Relaxed structures: Cu5Ni3

In Cu5Ni3, every Cu atom was replaced by Fe, Rh or Pt. Each began in the structure of Cu5Ni3, and the atoms and the lattice relaxed within its symmetry.

Fe5Ni3 (Cmmm), spin-polarized, relaxed in r2SCAN (VASP):
{"group": "Cmmm", "cell": {"a": 6.803, "b": 7.346, "c": 3.652}, "sites": [["Fe", "2a", 0, 0, 0], ["Fe", "4e", 0.25, 0.25, 0], ["Fe", "4j", 0, 0.2645, 0.5], ["Ni", "2b", 0, 0.5, 0], ["Ni", "4h", 0.2425, 0, 0.5]]}

Rh5Ni3 (Cmmm), spin-polarized, relaxed in PBEsol (VASP):
{"group": "Cmmm", "cell": {"a": 7.275, "b": 7.425, "c": 3.695}, "sites": [["Ni", "2b", 0, 0.5, 0], ["Ni", "4j", 0, 0.2494, 0.5], ["Rh", "2a", 0, 0, 0], ["Rh", "4e", 0.25, 0.25, 0], ["Rh", "4h", 0.2444, 0.5, 0.5]]}

Pt5Ni3 (Cmmm), spin-polarized, relaxed in PBEsol (VASP):
{"group": "Cmmm", "cell": {"a": 7.391, "b": 7.658, "c": 3.793}, "sites": [["Ni", "2b", 0, 0.5, 0], ["Ni", "4j", 0, 0.2471, 0.5], ["Pt", "2a", 0, 0, 0], ["Pt", "4e", 0.25, 0.25, 0], ["Pt", "4h", 0.2366, 0.5, 0.5]]}

Rh5Ni3 (Cmmm), held on the lattice of Cu5Ni3, spin-polarized, relaxed in r2SCAN (VASP):
{"group": "Cmmm", "cell": {"a": 7.069, "b": 7.081, "c": 3.524}, "sites": [["Ni", "2b", 0, 0.5, 0], ["Ni", "4h", 0.2479, 0.5, 0.5], ["Rh", "2a", 0, 0, 0], ["Rh", "4e", 0.25, 0.25, 0], ["Rh", "4j", 0, 0.2565, 0.5]]}

Rh5Ni3 (Cmmm), held on the lattice of Cu5Ni3, spin-polarized, relaxed in PBEsol (VASP):
{"group": "Cmmm", "cell": {"a": 7.047, "b": 7.051, "c": 3.517}, "sites": [["Ni", "2b", 0, 0.5, 0], ["Ni", "4h", 0.2496, 0.5, 0.5], ["Rh", "2a", 0, 0, 0], ["Rh", "4e", 0.25, 0.25, 0], ["Rh", "4j", 0, 0.2569, 0.5]]}
